Relaxed structures: CoPt3

Films of CoPt3 with (110) faces were cut to different thicknesses. Each has the bulk's composition, and bare surfaces. Indices refer to the conventional cell of the ordered crystal (Pmmm). On the cubic axes of the simpler crystal in which Co and Pt aren't told apart, (110) is of the type {111}. The in-plane lattice was held at the bulk's, and all atoms relaxed.

The (110) surface of CoPt3 (Pmmm), 4.4 Å film, spin-polarized, relaxed in r2SCAN:
8
Lattice="5.5089 0 0 0 4.7164 0 0 0 15.2072" pbc="T T F"
Pt 2.754 3.135 6.434
Pt 1.339 0.828 6.524
Pt 4.17 0.828 6.524
Co 0 3.148 6.553
Co 0 1.536 8.654
Pt 1.339 3.856 8.683
Pt 4.17 3.856 8.683
Pt 2.754 1.549 8.774

The (110) surface of CoPt3 (Pmmm), 4.4 Å film, spin-polarized, relaxed in PBEsol:
8
Lattice="5.4664 0 0 0 4.6746 0 0 0 15.2072" pbc="T T F"
Pt 1.331 0.802 6.503
Pt 4.136 0.802 6.503
Pt 2.733 3.113 6.454
Co 0 3.083 6.642
Co 0 1.559 8.565
Pt 1.331 3.84 8.704
Pt 4.136 3.84 8.704
Pt 2.733 1.529 8.753

The (110) surface of CoPt3 (Pmmm), 6.6 Å film, spin-polarized, relaxed in r2SCAN:
12
Lattice="5.5089 0 0 0 4.7164 0 0 0 17.4144" pbc="T T F"
Pt 2.754 3.123 6.429
Pt 1.351 0.785 6.502
Pt 4.158 0.785 6.502
Co 0 3.094 6.623
Co 0 1.551 8.707
Pt 2.754 1.551 8.707
Pt 1.339 3.909 8.707
Pt 4.17 3.909 8.707
Co 0 0.008 10.792
Pt 1.351 2.316 10.912
Pt 4.158 2.316 10.912
Pt 2.754 4.695 10.986

The (110) surface of CoPt3 (Pmmm), 6.6 Å film, spin-polarized, relaxed in PBEsol:
12
Lattice="5.4664 0 0 0 4.6746 0 0 0 17.4144" pbc="T T F"
Pt 2.733 3.111 6.438
Pt 1.327 0.793 6.515
Pt 4.139 0.793 6.515
Co 0 3.079 6.644
Co 0 1.537 8.707
Pt 2.733 1.537 8.707
Pt 1.325 3.874 8.707
Pt 4.141 3.874 8.707
Co 0 4.669 10.77
Pt 1.327 2.28 10.899
Pt 4.139 2.28 10.899
Pt 2.733 4.637 10.976

The (110) surface of CoPt3 (Pmmm), 8.8 Å film, spin-polarized, relaxed in r2SCAN:
16
Lattice="5.5089 0 0 0 4.7164 0 0 0 19.6216" pbc="T T F"
Pt 2.754 3.059 6.431
Pt 1.349 0.733 6.482
Pt 4.16 0.733 6.482
Co 0 3.066 6.624
Co 0 1.523 8.705
Pt 2.754 1.531 8.698
Pt 1.329 3.893 8.721
Pt 4.18 3.893 8.721
Pt 1.329 2.341 10.901
Pt 4.18 2.341 10.901
Co 0 4.712 10.917
Pt 2.754 4.703 10.924
Co 0 3.169 12.998
Pt 1.349 0.786 13.14
Pt 4.16 0.786 13.14
Pt 2.754 3.175 13.19

The (110) surface of CoPt3 (Pmmm), 8.8 Å film, spin-polarized, relaxed in PBEsol:
16
Lattice="5.4664 0 0 0 4.6746 0 0 0 19.6216" pbc="T T F"
Pt 1.328 0.75 6.512
Pt 4.138 0.75 6.512
Pt 2.733 3.067 6.458
Co 0 3.053 6.652
Co 0 1.546 8.675
Pt 2.733 1.531 8.707
Pt 1.312 3.871 8.728
Pt 4.154 3.871 8.728
Pt 1.312 2.308 10.893
Pt 4.154 2.308 10.893
Co 0 4.633 10.947
Pt 2.733 4.649 10.914
Co 0 3.127 12.97
Pt 1.328 0.755 13.11
Pt 4.138 0.755 13.11
Pt 2.733 3.112 13.163
